Relaxed structures: InSb

In InSb, a fraction x of the Sb atoms was replaced by P. Every composition used one cell of 8 atoms with 4 of these sites, and the atoms and the lattice relaxed.

InSb (Cmc21), relaxed in r2SCAN:
{"group": "Cmc2_1", "cell": {"a": 4.628, "b": 8.001, "c": 7.61}, "sites": [["In", "4a", 0, 0.3334, 0.5002], ["Sb", "4a", 0, 0.333, 0.1261]]}

InSb (Cmc21), relaxed in PBEsol:
{"group": "Cmc2_1", "cell": {"a": 4.605, "b": 7.952, "c": 7.563}, "sites": [["In", "4a", 0, 0.3334, 0.5002], ["Sb", "4a", 0, 0.3328, 0.1261]]}

In4Sb3P (Cm), relaxed in r2SCAN:
{"group": "Cm", "cell": {"a": 16.77, "b": 4.513, "c": 7.807, "beta": 117.69}, "sites": [["In", "2a", 0.0009, 0.5, 0.8321], ["In", "2a", 0.2511, 0.5, 0.3998], ["In", "2a", 0.2595, 0, 0.9423], ["In", "2a", 0.4885, 0.5, 0.3252], ["P", "2a", 0.3124, 0.5, 0.1474], ["Sb", "2a", 0.0594, 0.5, 0.2287], ["Sb", "2a", 0.0682, 0, 0.7337], ["Sb", "2a", 0.3126, 0, 0.6433]]}

In2SbP (Cm), relaxed in r2SCAN:
{"group": "Cm", "cell": {"a": 16.285, "b": 4.398, "c": 7.611, "beta": 117.49}, "sites": [["In", "2a", 0.0109, 0, 0.3648], ["In", "2a", 0.2492, 0, 0.9009], ["In", "2a", 0.2511, 0.5, 0.4294], ["In", "2a", 0.4883, 0, 0.8027], ["P", "2a", 0.1922, 0, 0.5262], ["P", "2a", 0.4325, 0.5, 0.5968], ["Sb", "2a", 0.1814, 0.5, 0.0131], ["Sb", "2a", 0.4418, 0, 0.1136]]}

In2SbP (Cm), relaxed in PBEsol:
{"group": "Cm", "cell": {"a": 16.186, "b": 4.374, "c": 7.571, "beta": 117.45}, "sites": [["In", "2a", 0.0114, 0, 0.3661], ["In", "2a", 0.2494, 0, 0.901], ["In", "2a", 0.2508, 0.5, 0.429], ["In", "2a", 0.4877, 0, 0.8017], ["P", "2a", 0.1925, 0, 0.5263], ["P", "2a", 0.4323, 0.5, 0.5964], ["Sb", "2a", 0.1811, 0.5, 0.0127], ["Sb", "2a", 0.4422, 0, 0.1143]]}

In4SbP3 (Cm), relaxed in r2SCAN:
{"group": "Cm", "cell": {"a": 15.905, "b": 4.282, "c": 7.411, "beta": 117.67}, "sites": [["In", "2a", 0.0008, 0, 0.6634], ["In", "2a", 0.2491, 0.5, 0.0669], ["In", "2a", 0.2615, 0, 0.6111], ["In", "2a", 0.4885, 0, 0.1586], ["P", "2a", 0.187, 0, 0.8509], ["P", "2a", 0.4318, 0.5, 0.2654], ["P", "2a", 0.4432, 0, 0.7754], ["Sb", "2a", 0.1855, 0.5, 0.3557]]}

In4SbP3 (Cm), relaxed in PBEsol:
{"group": "Cm", "cell": {"a": 15.821, "b": 4.26, "c": 7.374, "beta": 117.67}, "sites": [["In", "2a", 0.0009, 0, 0.663], ["In", "2a", 0.2487, 0.5, 0.0665], ["In", "2a", 0.2621, 0, 0.612], ["In", "2a", 0.4881, 0, 0.1585], ["P", "2a", 0.187, 0, 0.8505], ["P", "2a", 0.4315, 0.5, 0.2653], ["P", "2a", 0.4438, 0, 0.7758], ["Sb", "2a", 0.1853, 0.5, 0.3558]]}
